Relaxed structures: Sc4C2Bi

The amount of W in Sc4C2Bi was varied, by putting it in place of one Sc atom (site 2 of 2) in cells of 28 and 7 atoms. In each cell the atoms and the lattice relaxed.

W substituting for Sc (site 2 of 2) in Sc4C2Bi (R-3m), 6.25% W, relaxed in r2SCAN:
{"group": "R3m", "cell": {"a": 6.751, "c": 38.747}, "sites": [["Bi", "3a", 0, 0, 0.4997], ["Bi", "9b", 0.1693, 0.3386, 0.8353], ["C", "3a", 0, 0, 0.0722], ["C", "3a", 0, 0, 0.9273], ["C", "9b", 0.0184, 0.5092, 0.9263], ["C", "9b", 0.1668, 0.3337, 0.4055], ["Sc", "3a", 0, 0, 0.3735], ["Sc", "3a", 0, 0, 0.6243], ["Sc", "3a", 0, 0, 0.7682], ["Sc", "9b", 0.0011, 0.5005, 0.7686], ["Sc", "9b", 0.0078, 0.5039, 0.627], ["Sc", "9b", 0.1669, 0.3337, 0.7063], ["Sc", "9b", 0.1691, 0.3382, 0.5639], ["W", "3a", 0, 0, 0.2362]]}

W substituting for Sc (site 2 of 2) in Sc4C2Bi (R-3m), 25% W, relaxed in r2SCAN:
7
Lattice="-1.6801 2.9099 0 1.6801 2.9099 0 -1.6801 -0.97 -12.4525" pbc="T T T"
Sc -1.68 2.91 -10.099
C -1.68 0.97 -8.957
Sc 0 1.94 -7.683
Sc -1.68 2.91 -4.616
C 0 3.88 -3.33
W 0 1.94 -2.441
Bi -1.68 2.91 -0.232
